Computed properties of LaTi2PdAu (I4mm)

LaTi2PdAu was built from LaTi2Rh2 (I4/mmm) by replacing 50% of the Rh by Pd in an ordered pattern, then replacing Rh by Au.

r2SCAN: meta-GGA DFT (our DFT code), gave the structure
HSE06: hybrid DFT (our DFT code), relaxed for itself
PBEsol: plane-wave DFT (our DFT code), relaxed for itself
MACE-MPA-0: machine-learned potential, relaxed for itself

Computing times, on virtual CPUs of a shared AMD EPYC server
Method | k-points | One run
r2SCAN (our DFT code) | 8×8×8 | 54 s on 1 CPU
r2SCAN (VASP) | 8×8×8 | not given
PBEsol (our DFT code) | 8×8×8 | 38 s on 1 CPU
r2SCAN (our DFT code, second run) | 8×8×8 | 34 s on 1 CPU
HSE06 (our DFT code) | 7×7×7 | 54 s on 4 CPUs
MACE-MPA-0 | n/a | under 1 s on 1 CPU
One run is the wall time to compute the 5-atom cell from scratch, at fixed geometry with those k-points, plus any analysis of its bands, orbitals and charges, which differs between methods.

HSE06 tends to make a metal's bands too wide and its moments too large, so a GGA is often nearer to measurement. The density of states is a broadened average over interpolated bands, and can be 20% or more from the value at the Fermi level itself.

The crystal is tetragonal (I4mm). Its primitive cell in JSON:
{"lattice_angstrom": [[0.0, 4.4698, 0.0], [-4.4698, 0.0, 0.0], [-2.2349, 2.2349, 5.3907]], "species": ["Ti", "Ti", "Pd", "Au", "La"], "fractional": [[0.2469, 0.7469, 0.5063], [0.7469, 0.2469, 0.5063], [0.6319, 0.6319, 0.7362], [0.3778, 0.3778, 0.2445], [0.9966, 0.9966, 0.0068]]}

At 0 K, r2SCAN finds no imaginary vibration at the zone centre.

Property | r2SCAN | HSE06 | PBEsol | MACE-MPA-0
Formation energy (eV/atom) | −0.418 | −0.397 | −0.375 | −0.373
Volume per atom (Å³) | 21.54 | 21.48 | 20.88 | 21.71
Bulk modulus (GPa) | n/a | 103 | 108 | 94
Density of states at E_F (states/eV per atom) | 1.05 | 0.67 | 1.32 | n/a
Shear modulus (GPa) | n/a | n/a | 24 | 9
Debye temperature from elasticity (K) | n/a | n/a | 204 | 126
Highest phonon at Γ (cm⁻¹) | 244 | 242 | 247 | 191

It has no band gap in r2SCAN. It has none in HSE06 either.